Relaxed structures: NiTe2

In NiTe2, one Ni atom in 9 was replaced by Mn, Pt or Pb. All runs used one cell of 27 atoms, in which the atoms and the lattice relaxed.

NiTe2 (P-3m1), relaxed in PBEsol (Quantum ESPRESSO):
{"group": "P-3m1", "cell": {"a": 3.852, "c": 5.11}, "sites": [["Ni", "1a", 0, 0, 0], ["Te", "2d", "1/3", "2/3", 0.2546]]}

Mn substituting for Ni in NiTe2 (P-3m1), 1 in 9, spin-polarized, relaxed in PBEsol (Quantum ESPRESSO) (doubtful):
{"group": "R-3m", "cell": {"a": 11.556, "c": 15.531}, "sites": [["Mn", "3a", 0, 0, 0], ["Ni", "6c", 0, 0, 0.3328], ["Ni", "18f", 0, 0.3335, 0], ["Te", "18h", 0.1091, 0.5545, 0.5805], ["Te", "18h", 0.1107, 0.5553, 0.916], ["Te", "18h", 0.111, 0.2219, 0.5825]]}

Pt substituting for Ni in NiTe2 (P-3m1), 1 in 9, relaxed in PBEsol (Quantum ESPRESSO):
{"group": "R-3m", "cell": {"a": 11.633, "c": 15.325}, "sites": [["Ni", "6c", 0, 0, 0.333], ["Ni", "18f", 0, 0.3349, 0], ["Pt", "3a", 0, 0, 0], ["Te", "18h", 0.103, 0.5515, 0.5805], ["Te", "18h", 0.1107, 0.2215, 0.5817], ["Te", "18h", 0.111, 0.2221, 0.2485]]}

Pb substituting for Ni in NiTe2 (P-3m1), 1 in 9, relaxed in PBEsol (Quantum ESPRESSO):
{"group": "R-3m", "cell": {"a": 11.784, "c": 15.643}, "sites": [["Ni", "6c", 0, 0, 0.3362], ["Ni", "18f", 0, 0.3372, 0], ["Pb", "3a", 0, 0, 0], ["Te", "18h", 0.0819, 0.5409, 0.578], ["Te", "18h", 0.1097, 0.2193, 0.5792], ["Te", "18h", 0.1105, 0.221, 0.2531]]}
